Relaxed structures: TaPt2

In TaPt2, a fraction x of the Ta atoms was replaced by Nb. Every composition used one cell of 12 atoms with 4 of these sites, and the atoms and the lattice relaxed.

TaPt2 (I4/mmm), relaxed in PBEsol:
{"group": "I4/mmm", "cell": {"a": 3.374, "c": 8.394}, "sites": [["Pt", "4e", 0, 0, 0.3377], ["Ta", "2a", 0, 0, 0]]}

Ta3NbPt8 (Immm), relaxed in PBEsol:
{"group": "Immm", "cell": {"a": 4.773, "b": 8.392, "c": 9.545}, "sites": [["Nb", "2a", 0, 0, 0], ["Pt", "4g", 0, 0.3376, 0], ["Pt", "4h", 0, 0.3376, 0.5], ["Pt", "8l", 0, 0.1625, 0.2508], ["Ta", "2c", 0, 0, 0.5], ["Ta", "4j", 0, 0.5, 0.2501]]}

TaNbPt4 (Cmmm), relaxed in r2SCAN:
{"group": "Cmmm", "cell": {"a": 4.802, "b": 8.43, "c": 4.801}, "sites": [["Nb", "2a", 0, 0, 0], ["Pt", "4i", 0, 0.338, 0], ["Pt", "4j", 0, 0.1624, 0.5], ["Ta", "2c", 0, 0.5, 0.5]]}

TaNbPt4 (Cmmm), relaxed in PBEsol:
{"group": "Cmmm", "cell": {"a": 4.775, "b": 8.388, "c": 4.774}, "sites": [["Nb", "2a", 0, 0, 0], ["Pt", "4i", 0, 0.3374, 0], ["Pt", "4j", 0, 0.1628, 0.5], ["Ta", "2c", 0, 0.5, 0.5]]}

TaNb3Pt8 (Immm), relaxed in PBEsol:
{"group": "Immm", "cell": {"a": 4.776, "b": 8.386, "c": 9.552}, "sites": [["Nb", "2b", 0, 0.5, 0.5], ["Nb", "4i", 0, 0, 0.25], ["Pt", "4g", 0, 0.1629, 0], ["Pt", "4h", 0, 0.1629, 0.5], ["Pt", "8l", 0, 0.3372, 0.2493], ["Ta", "2d", 0, 0.5, 0]]}

NbPt2 (Fmmm), relaxed in r2SCAN:
{"group": "Fmmm", "cell": {"a": 4.809, "b": 4.809, "c": 8.424}, "sites": [["Nb", "4a", 0, 0, 0], ["Pt", "8i", 0, 0, 0.3374]]}

NbPt2 (started in Fmmm), relaxed in PBEsol:
{"group": "I4/mmm", "cell": {"a": 3.378, "c": 8.382}, "sites": [["Nb", "2a", 0, 0, 0], ["Pt", "4e", 0, 0, 0.337]]}
